Crystal record: LaCuAs2 (P4/nmm)

This crystal was modelled from YCuAs2 (P4/nmm) by replacing Y by La.

Method
We optimised the atoms and lattice with plane-wave PBEsol in VASP, keeping the symmetry. For comparison we relaxed it with the machine-learned potential PET-OMAD-S.

Computing times, on virtual CPUs of a shared Intel Xeon server
Method | k-points | One run
PBEsol (VASP) | 10×10×4 | 5.5 min on 1 CPU
PET-OMAD-S | n/a | under 1 s on 1 CPU
One run is the wall time to compute the 8-atom cell from scratch, at fixed geometry with those k-points, plus any analysis of its bands, orbitals and charges, which differs between methods.

A machine-learned potential finds that this structure, once disturbed, distorts and gains at least 7 meV per atom. PBEsol: This metal's phonons change too much with the k-mesh or smearing to give. The density of states is a broadened average over interpolated bands, and can be 20% or more from the value at the Fermi level itself.

Structure
Tetragonal, P4/nmm (No. 129, origin choice 1), with a = 3.976 Å, c = 10.194 Å
Cu 2b (0, 0, 1/2)
As 2a (0, 0, 0), 2c (0, 1/2, 0.3559)
La 2c (1/2, 0, 0.2408)

Properties
Property | PBEsol | PET-OMAD-S
Formation energy (eV/atom) | −0.895 | −0.887
Volume per atom (Å³) | 20.15 | 20.29
Density of states at E_F (states/eV per atom) | 0.26 | n/a

It has no band gap in PBEsol. LDA in the program GPAW has no result, as it didn't converge within the allowed steps.

Stability
At 0 K, PBEsol finds it unstable, with imaginary vibration at the zone centre (down to 53i cm⁻¹).